LiV6O15 (Cm)

The starting structure is Materials Project mp-1235037.

VASP relaxed the atoms and the lattice in PBE+U, with PBE PAW potentials (Li_sv, O, V_pv), a 520 eV cutoff, Gaussian smearing of 0.05 eV, U = 3.25 eV on V d and 6×6×3 k-points along the computed cell's own vectors. r2SCAN was run once at that geometry, with no U, from the same starting spins. The spins are collinear and spin–orbit coupling is left out, so no moment has an orbital part. An atom's moment is the part within a sphere round it, so the atoms' moments needn't add up to the cell's. In a test, such moments on V to Ni lay typically 0.2 to 0.4 μB from measured ordered moments.

Computing times, on virtual CPUs of a shared Intel Xeon server
Method | k-points | Work | Runs | Total CPU time
PBE+U (VASP) | 6×6×3 | 1 cell of 22 atoms, relaxed | 3 | 2.4 h
r2SCAN (VASP) | 6×6×3 | 1 cell of 22 atoms, fixed geometry | 1 | 2 h
A total includes any relaxation, mostly from another method's geometry, and further runs for band edges, spin states, other properties or references, whose cells and meshes can differ.

The PBE+U formation energy is against the pure elements, each relaxed by the same method but with no U on V. It includes the fitted corrections of Wang et al. (2021) that the Materials Project uses: −0.687 eV for each O and −1.700 eV for each V. In a test on known compounds, such values lay typically 0.05 eV per atom from measured enthalpies, and over 0.18 in one case of ten. It doesn't show whether the crystal is stable against other compounds.

Property | Method and value
Net spin moment of the 22-atom cell | PBE+U gives 1.00 μB, r2SCAN gives 1.00 μB
Formation energy | PBE+U gives −2.325 eV/atom
Volume | PBE+U gives 12.84 Å³ per atom

In PBE+U the state given has parallel spins, and a gap at the computed k-points. Its spins started with sizes of 3 μB on V. The crystal was relaxed from a start with parallel spins. No other order was tried, so the true one is left open. The relaxation kept the symmetry of the atoms and their starting spins. Any distortions of under 0.02 Å were then averaged out.

The crystal is monoclinic (Cm). Its 22-atom cell in extended XYZ format, in Å:
22
Lattice="0 -3.6665 0 -7.9452 1.8333 -0.0064 3.4893 0 -9.6906" pbc="T T T"
Li 0.166 -1.833 -3.147
O -4.814 -1.833 -0.559
O -3.536 -1.833 -7.09
O -2.66 -1.833 -4.153
O -1.861 -1.833 -0.604
O -1.001 -1.833 -7.568
O -0.003 -1.833 -5.086
O 1.723 -1.833 -7.493
O -6.14 0 -2.115
O -4.422 -1.833 -9.629
O -4.71 0 -4.542
O -3.411 0 -2.146
O -2.492 0 -9.018
O -1.992 0 -5.607
O -0.735 0 -2.625
O 0.379 0 -9.144
V -3.006 -1.833 -8.644
V -1.496 0 -1.113
V -1.457 -1.833 -5.818
V 0.613 -1.833 -8.644
V -4.948 0 -1.005
V -3.207 0 -4.006

Spin moments in μB, in the same order of atoms:
PBE+U: 0.00 0.00 −0.01 0.00 0.01 0.00 0.00 0.01 0.00 −0.04 0.00 −0.01 0.00 0.00 −0.08 0.00 0.09 0.98 0.00 0.01 0.01 0.01
r2SCAN: 0.00 −0.02 −0.02 −0.01 −0.01 −0.01 0.00 −0.01 −0.02 −0.04 −0.01 −0.02 0.00 0.00 −0.08 −0.02 0.11 0.74 0.04 0.10 0.17 0.10